Tetragonal RhCuAl2 from first principles

This crystal was modelled from NiCuAl2 (P4mm; itself made from CuAl3 by substitution) by replacing Ni by Rh.

Structure relaxed by PBE in the program VASP. Relaxed separately: the machine-learned potential MACE-MPA-0.

Computing times, on virtual CPUs of a shared server
Method | k-points | One run
PBE (VASP) | 12×12×7 | 61 s on 1 CPU
MACE-MPA-0 | n/a | under 1 s on 1 CPU
One run is the wall time to compute the 4-atom cell from scratch, at fixed geometry with those k-points, plus any analysis of its bands, orbitals and charges, which differs between methods.

A machine-learned potential finds that this structure, once disturbed, distorts and gains at least 17 meV per atom. The density of states is a broadened average over interpolated bands, and can be 20% or more from the value at the Fermi level itself. The Fermi velocity is from interpolated bands, which at times puts it 10 to 20% too low.

Tetragonal, P4mm (No. 99), with a = 3.261 Å, c = 5.283 Å
Al 1a (0, 0, 0.473), 1b (1/2, 1/2, 0.777)
Rh 1b (1/2, 1/2, 0.273)
Cu 1a (0, 0, 0.977)

Formation energy (eV/atom): PBE gives −0.494, MACE-MPA-0 gives −0.501
Volume per atom (Å³): PBE gives 14.04, MACE-MPA-0 gives 13.96
Density of states at E_F (states/eV per atom): PBE gives 0.44
Mean Fermi velocity (10⁵ m/s): PBE gives 4.8

It has no band gap in PBE, and the states at the Fermi level are mainly Rh d.

At 0 K, MACE-MPA-0 finds it unstable against strain.